Magnetic moments of Cs2Ni2Si2O7 (P-31m)

The starting structure is that of K2Mg2Si2O7 (P-31m), with Mg replaced by Ni, and K replaced by Cs.

Method
VASP relaxed the atoms and the lattice in PBE+U, with PBE PAW potentials (O, Si, Ni_pv, Cs_sv), a 520 eV cutoff, Gaussian smearing of 0.05 eV, U = 6.2 eV on Ni d and 5×5×2 k-points along the computed cell's own vectors. r2SCAN was run once at that geometry, with no U, from the same starting spins. The spins are collinear and spin–orbit coupling is left out, so no moment has an orbital part. An atom's moment is the part within a sphere round it, so the atoms' moments needn't add up to the cell's. In a test, such moments on V to Ni lay typically 0.2 to 0.4 μB from measured ordered moments. In a test, a search of spin orders like the one below ended with antiparallel spins for three in four known antiferromagnets, and with parallel ones for seven in eight ferromagnets.

Computing times, on virtual CPUs of a shared Intel Xeon server
Method | k-points | Work | Runs | Total CPU time
PBE+U (VASP) | 5×5×2 | 1 cell of 26 atoms, relaxed | 7 | 2.2 h
r2SCAN (VASP) | 5×5×2 | 1 cell of 26 atoms, fixed geometry | 1 | 48 min
A total includes any relaxation, mostly from another method's geometry, and further runs for band edges, spin states, other properties or references, whose cells and meshes can differ.

The PBE+U formation energy is against the pure elements, each relaxed by the same method but with no U on Ni. It includes the fitted corrections of Wang et al. (2021) that the Materials Project uses: −0.687 eV for each O and −2.541 eV for each Ni. In a test on known compounds, such values lay typically 0.05 eV per atom from measured enthalpies, and over 0.18 in one case of ten. It doesn't show whether the crystal is stable against other compounds.

Structure
The crystal is trigonal (P-31m). Its 26-atom cell in POSCAR format:
Cs2Ni2Si2O7
1.0
5.3663 0 0
-2.6831 4.6473 0
0 0 13.5764
O Si Ni Cs
14 4 4 4
Direct
0 0 0.25
0.7011 0 0.0855
0.2989 0.2989 0.0855
0 0.7011 0.0855
0.2989 0 0.4145
0.7011 0.7011 0.4145
0 0.2989 0.4145
0 0 0.75
0.7011 0 0.5855
0.2989 0.2989 0.5855
0 0.7011 0.5855
0.2989 0 0.9145
0.7011 0.7011 0.9145
0 0.2989 0.9145
0 0 0.3824
0 0 0.1176
0 0 0.8824
0 0 0.6176
0.6667 0.3333 0
0.3333 0.6667 0
0.6667 0.3333 0.5
0.3333 0.6667 0.5
0.3333 0.6667 0.25
0.6667 0.3333 0.25
0.3333 0.6667 0.75
0.6667 0.3333 0.75

Spin moments in μB, in the same order of atoms:
PBE+U: 0.00 0.00 0.00 0.00 0.00 0.00 0.00 0.00 0.00 0.00 0.00 0.00 0.00 0.00 0.00 0.00 0.00 0.00 1.82 −1.82 −1.82 1.82 0.00 0.00 0.00 0.00
r2SCAN: 0.00 0.00 0.00 0.00 0.00 0.00 0.00 0.00 0.00 0.00 0.00 0.00 0.00 0.00 0.00 0.00 0.00 0.00 1.72 −1.72 −1.72 1.72 0.00 0.00 0.00 0.00

Results
Net spin moment of the 26-atom cell: PBE+U gives 0.00 μB, r2SCAN gives 0.00 μB
Formation energy: PBE+U gives −2.119 eV/atom
Volume: PBE+U gives 13.02 Å³ per atom

In PBE+U the state given has antiparallel spins that cancel, and a gap at the computed k-points. Its spins started with sizes of 3 μB on Ni. The cell was doubled to hold this order. The crystal was first relaxed from a start with parallel spins, and two other patterns of signs were then tried at that geometry. The lower lay 2 meV per atom of Ni below the first state, so it was relaxed in its turn and is the one given. The first had parallel spins, with a net moment of 8.00 μB for this cell. So small a difference leaves the true order open. The relaxation kept the symmetry of the atoms and their starting spins. Any distortions of under 0.02 Å were then averaged out.